Relaxed structures: CdZn4S4Te

In CdZn4S4Te, every Cd atom was replaced by Be, Hg or Pb. Each began in the structure of CdZn4S4Te, and the atoms and the lattice relaxed within its symmetry.

CdZn4S4Te (R3m), relaxed in HSE06 (our DFT code):
{"group": "R3m", "cell": {"a": 3.999, "c": 49.286}, "sites": [["Cd", "3a", 0, 0, 0.0022], ["S", "3a", 0, 0, 0.0838], ["S", "3a", 0, 0, 0.4791], ["S", "3a", 0, 0, 0.6885], ["S", "3a", 0, 0, 0.9506], ["Te", "3a", 0, 0, 0.2157], ["Zn", "3a", 0, 0, 0.1315], ["Zn", "3a", 0, 0, 0.2694], ["Zn", "3a", 0, 0, 0.5264], ["Zn", "3a", 0, 0, 0.7361]]}

CdZn4S4Te (R3m), relaxed in LDA (CP2K):
{"group": "R3m", "cell": {"a": 3.914, "c": 48.443}, "sites": [["Cd", "3a", 0, 0, 0.0019], ["S", "3a", 0, 0, 0.084], ["S", "3a", 0, 0, 0.4789], ["S", "3a", 0, 0, 0.6892], ["S", "3a", 0, 0, 0.9501], ["Te", "3a", 0, 0, 0.2157], ["Zn", "3a", 0, 0, 0.1315], ["Zn", "3a", 0, 0, 0.2694], ["Zn", "3a", 0, 0, 0.526], ["Zn", "3a", 0, 0, 0.7366]]}

BeZn4S4Te (R3m), relaxed in r2SCAN (our DFT code):
{"group": "R3m", "cell": {"a": 3.847, "c": 47.347}, "sites": [["Be", "3a", 0, 0, 0.002], ["S", "3a", 0, 0, 0.0804], ["S", "3a", 0, 0, 0.4791], ["S", "3a", 0, 0, 0.6813], ["S", "3a", 0, 0, 0.9579], ["Te", "3a", 0, 0, 0.2197], ["Zn", "3a", 0, 0, 0.1296], ["Zn", "3a", 0, 0, 0.2751], ["Zn", "3a", 0, 0, 0.5276], ["Zn", "3a", 0, 0, 0.7307]]}

BeZn4S4Te (R3m), relaxed in PBEsol (our DFT code):
{"group": "R3m", "cell": {"a": 3.819, "c": 47.055}, "sites": [["Be", "3a", 0, 0, 0.9978], ["S", "3a", 0, 0, 0.042], ["S", "3a", 0, 0, 0.3189], ["S", "3a", 0, 0, 0.521], ["S", "3a", 0, 0, 0.9197], ["Te", "3a", 0, 0, 0.7801], ["Zn", "3a", 0, 0, 0.2695], ["Zn", "3a", 0, 0, 0.4725], ["Zn", "3a", 0, 0, 0.7248], ["Zn", "3a", 0, 0, 0.8705]]}

BeZn4S4Te (R3m), relaxed in r2SCAN+rVV10 (our DFT code):
{"group": "R3m", "cell": {"a": 3.832, "c": 47.198}, "sites": [["Be", "3a", 0, 0, 0.998], ["S", "3a", 0, 0, 0.0421], ["S", "3a", 0, 0, 0.3187], ["S", "3a", 0, 0, 0.521], ["S", "3a", 0, 0, 0.9196], ["Te", "3a", 0, 0, 0.7802], ["Zn", "3a", 0, 0, 0.2693], ["Zn", "3a", 0, 0, 0.4724], ["Zn", "3a", 0, 0, 0.725], ["Zn", "3a", 0, 0, 0.8704]]}

BeZn4S4Te (R3m), relaxed in HSE06 (our DFT code):
{"group": "R3m", "cell": {"a": 3.863, "c": 47.579}, "sites": [["Be", "3a", 0, 0, 0.0019], ["S", "3a", 0, 0, 0.0803], ["S", "3a", 0, 0, 0.4791], ["S", "3a", 0, 0, 0.681], ["S", "3a", 0, 0, 0.9582], ["Te", "3a", 0, 0, 0.2199], ["Zn", "3a", 0, 0, 0.1295], ["Zn", "3a", 0, 0, 0.2753], ["Zn", "3a", 0, 0, 0.5278], ["Zn", "3a", 0, 0, 0.7304]]}

HgZn4S4Te (R3m), relaxed in HSE06 (our DFT code):
{"group": "R3m", "cell": {"a": 4.002, "c": 49.376}, "sites": [["Hg", "3a", 0, 0, 0.9984], ["S", "3a", 0, 0, 0.0498], ["S", "3a", 0, 0, 0.3111], ["S", "3a", 0, 0, 0.5208], ["S", "3a", 0, 0, 0.916], ["Te", "3a", 0, 0, 0.7843], ["Zn", "3a", 0, 0, 0.2636], ["Zn", "3a", 0, 0, 0.4736], ["Zn", "3a", 0, 0, 0.7307], ["Zn", "3a", 0, 0, 0.8684]]}

PbZn4S4Te (R3m), unstable to distortion according to a learned potential, relaxed in r2SCAN (our DFT code):
{"group": "R3m", "cell": {"a": 3.951, "c": 52.753}, "sites": [["Pb", "3a", 0, 0, 0.002], ["S", "3a", 0, 0, 0.0883], ["S", "3a", 0, 0, 0.4792], ["S", "3a", 0, 0, 0.6976], ["S", "3a", 0, 0, 0.9422], ["Te", "3a", 0, 0, 0.2117], ["Zn", "3a", 0, 0, 0.1332], ["Zn", "3a", 0, 0, 0.2631], ["Zn", "3a", 0, 0, 0.5236], ["Zn", "3a", 0, 0, 0.7424]]}

PbZn4S4Te (R3m), unstable to distortion according to a learned potential, relaxed in PBEsol (our DFT code):
{"group": "R3m", "cell": {"a": 3.908, "c": 52.641}, "sites": [["Pb", "3a", 0, 0, 0.0018], ["S", "3a", 0, 0, 0.0884], ["S", "3a", 0, 0, 0.4793], ["S", "3a", 0, 0, 0.6978], ["S", "3a", 0, 0, 0.9422], ["Te", "3a", 0, 0, 0.2121], ["Zn", "3a", 0, 0, 0.1329], ["Zn", "3a", 0, 0, 0.2634], ["Zn", "3a", 0, 0, 0.5232], ["Zn", "3a", 0, 0, 0.7422]]}

PbZn4S4Te (R3m), unstable to distortion according to a learned potential, relaxed in r2SCAN+rVV10 (our DFT code):
{"group": "R3m", "cell": {"a": 3.928, "c": 52.605}, "sites": [["Pb", "3a", 0, 0, 0.0017], ["S", "3a", 0, 0, 0.0884], ["S", "3a", 0, 0, 0.4793], ["S", "3a", 0, 0, 0.6977], ["S", "3a", 0, 0, 0.9422], ["Te", "3a", 0, 0, 0.2119], ["Zn", "3a", 0, 0, 0.1332], ["Zn", "3a", 0, 0, 0.2631], ["Zn", "3a", 0, 0, 0.5235], ["Zn", "3a", 0, 0, 0.7424]]}

PbZn4S4Te (R3m), unstable to distortion according to a learned potential, relaxed in HSE06 (our DFT code):
{"group": "R3m", "cell": {"a": 3.998, "c": 52.482}, "sites": [["Pb", "3a", 0, 0, 0.0018], ["S", "3a", 0, 0, 0.0878], ["S", "3a", 0, 0, 0.4792], ["S", "3a", 0, 0, 0.6966], ["S", "3a", 0, 0, 0.9428], ["Te", "3a", 0, 0, 0.2118], ["Zn", "3a", 0, 0, 0.1335], ["Zn", "3a", 0, 0, 0.2631], ["Zn", "3a", 0, 0, 0.5244], ["Zn", "3a", 0, 0, 0.7423]]}

PbZn4S4Te (R3m), unstable to distortion according to a learned potential, relaxed in LDA (CP2K):
{"group": "R3m", "cell": {"a": 3.859, "c": 52.408}, "sites": [["Pb", "3a", 0, 0, 0.9979], ["S", "3a", 0, 0, 0.0577], ["S", "3a", 0, 0, 0.3021], ["S", "3a", 0, 0, 0.5208], ["S", "3a", 0, 0, 0.9116], ["Te", "3a", 0, 0, 0.7878], ["Zn", "3a", 0, 0, 0.258], ["Zn", "3a", 0, 0, 0.4772], ["Zn", "3a", 0, 0, 0.7363], ["Zn", "3a", 0, 0, 0.8674]]}

PbZn4S4Te (R3m), held on the lattice of CdZn4S4Te, relaxed in r2SCAN (our DFT code):
{"group": "R3m", "cell": {"a": 3.977, "c": 49.086}, "sites": [["Pb", "3a", 0, 0, 0.9989], ["S", "3a", 0, 0, 0.0581], ["S", "3a", 0, 0, 0.3033], ["S", "3a", 0, 0, 0.5217], ["S", "3a", 0, 0, 0.9127], ["Te", "3a", 0, 0, 0.7883], ["Zn", "3a", 0, 0, 0.2566], ["Zn", "3a", 0, 0, 0.4752], ["Zn", "3a", 0, 0, 0.736], ["Zn", "3a", 0, 0, 0.8657]]}

PbZn4S4Te (R3m), held on the lattice of CdZn4S4Te, relaxed in PBEsol (our DFT code):
{"group": "R3m", "cell": {"a": 3.947, "c": 48.756}, "sites": [["Pb", "3a", 0, 0, 0.9992], ["S", "3a", 0, 0, 0.0582], ["S", "3a", 0, 0, 0.3033], ["S", "3a", 0, 0, 0.5218], ["S", "3a", 0, 0, 0.9128], ["Te", "3a", 0, 0, 0.7881], ["Zn", "3a", 0, 0, 0.2566], ["Zn", "3a", 0, 0, 0.4753], ["Zn", "3a", 0, 0, 0.7357], ["Zn", "3a", 0, 0, 0.8657]]}

PbZn4S4Te (R3m), held on the lattice of CdZn4S4Te, relaxed in r2SCAN+rVV10 (our DFT code):
{"group": "R3m", "cell": {"a": 3.958, "c": 48.906}, "sites": [["Pb", "3a", 0, 0, 0.001], ["S", "3a", 0, 0, 0.0873], ["S", "3a", 0, 0, 0.4782], ["S", "3a", 0, 0, 0.6968], ["S", "3a", 0, 0, 0.9418], ["Te", "3a", 0, 0, 0.2117], ["Zn", "3a", 0, 0, 0.1343], ["Zn", "3a", 0, 0, 0.2641], ["Zn", "3a", 0, 0, 0.5247], ["Zn", "3a", 0, 0, 0.7435]]}

PbZn4S4Te (R3m), held on the lattice of CdZn4S4Te, relaxed in HSE06 (our DFT code):
{"group": "R3m", "cell": {"a": 4.0, "c": 49.284}, "sites": [["Pb", "3a", 0, 0, 0.0013], ["S", "3a", 0, 0, 0.0871], ["S", "3a", 0, 0, 0.4783], ["S", "3a", 0, 0, 0.6962], ["S", "3a", 0, 0, 0.9422], ["Te", "3a", 0, 0, 0.2118], ["Zn", "3a", 0, 0, 0.1342], ["Zn", "3a", 0, 0, 0.2641], ["Zn", "3a", 0, 0, 0.5249], ["Zn", "3a", 0, 0, 0.7432]]}
